Relaxed structures: AuAl2

Biaxial strain was applied to AuAl2 in the (001) plane. Positive strain is tensile. The atoms and the rest of the lattice relaxed, so that the only stress is the imposed one.

AuAl2 (Fm-3m), -1% biaxial strain in the (001) plane, relaxed in PBEsol (our DFT code):
{"group": "I4/mmm", "cell": {"a": 4.202, "c": 6.085}, "sites": [["Al", "4d", 0, 0.5, 0.25], ["Au", "2a", 0, 0, 0]]}

AuAl2 (Fm-3m), +1% biaxial strain in the (001) plane, relaxed in PBEsol (our DFT code):
{"group": "I4/mmm", "cell": {"a": 4.287, "c": 5.928}, "sites": [["Al", "4d", 0, 0.5, 0.25], ["Au", "2a", 0, 0, 0]]}

AuAl2 (Fm-3m), +1% biaxial strain in the (001) plane, relaxed in LDA (GPAW):
{"group": "I4/mmm", "cell": {"a": 4.259, "c": 5.89}, "sites": [["Al", "4d", 0, 0.5, 0.25], ["Au", "2a", 0, 0, 0]]}

AuAl2 (Fm-3m), +1% biaxial strain in the (001) plane, relaxed in r2SCAN (our DFT code):
{"group": "I4/mmm", "cell": {"a": 4.292, "c": 5.937}, "sites": [["Al", "4d", 0, 0.5, 0.25], ["Au", "2a", 0, 0, 0]]}

AuAl2 (Fm-3m), +1% biaxial strain in the (001) plane, relaxed in AM05 (SIESTA):
{"group": "I4/mmm", "cell": {"a": 4.294, "c": 5.937}, "sites": [["Al", "4d", 0, 0.5, 0.25], ["Au", "2a", 0, 0, 0]]}

AuAl2 (Fm-3m), +2% biaxial strain in the (001) plane, relaxed in PBEsol (our DFT code):
{"group": "I4/mmm", "cell": {"a": 4.33, "c": 5.861}, "sites": [["Al", "4d", 0, 0.5, 0.25], ["Au", "2a", 0, 0, 0]]}

AuAl2 (Fm-3m), +2% biaxial strain in the (001) plane, relaxed in LDA (GPAW):
{"group": "I4/mmm", "cell": {"a": 4.301, "c": 5.823}, "sites": [["Al", "4d", 0, 0.5, 0.25], ["Au", "2a", 0, 0, 0]]}

AuAl2 (Fm-3m), +2% biaxial strain in the (001) plane, relaxed in r2SCAN (our DFT code):
{"group": "I4/mmm", "cell": {"a": 4.335, "c": 5.869}, "sites": [["Al", "4d", 0, 0.5, 0.25], ["Au", "2a", 0, 0, 0]]}

AuAl2 (Fm-3m), +2% biaxial strain in the (001) plane, relaxed in AM05 (SIESTA):
{"group": "I4/mmm", "cell": {"a": 4.337, "c": 5.871}, "sites": [["Al", "4d", 0, 0.5, 0.25], ["Au", "2a", 0, 0, 0]]}

AuAl2 (Fm-3m), +2% biaxial strain in the (001) plane, other dimensions held, relaxed in PBEsol (our DFT code):
{"group": "I4/mmm", "cell": {"a": 4.33, "c": 6.003}, "sites": [["Al", "4d", 0, 0.5, 0.25], ["Au", "2a", 0, 0, 0]]}

AuAl2 (Fm-3m), +2% biaxial strain in the (001) plane, other dimensions held, relaxed in LDA (GPAW):
{"group": "I4/mmm", "cell": {"a": 4.301, "c": 5.963}, "sites": [["Al", "4d", 0, 0.5, 0.25], ["Au", "2a", 0, 0, 0]]}

AuAl2 (Fm-3m), +2% biaxial strain in the (001) plane, other dimensions held, relaxed in r2SCAN (our DFT code):
{"group": "I4/mmm", "cell": {"a": 4.335, "c": 6.01}, "sites": [["Al", "4d", 0, 0.5, 0.25], ["Au", "2a", 0, 0, 0]]}

AuAl2 (Fm-3m), +2% biaxial strain in the (001) plane, other dimensions held, relaxed in AM05 (SIESTA):
{"group": "I4/mmm", "cell": {"a": 4.337, "c": 6.013}, "sites": [["Al", "4d", 0, 0.5, 0.25], ["Au", "2a", 0, 0, 0]]}
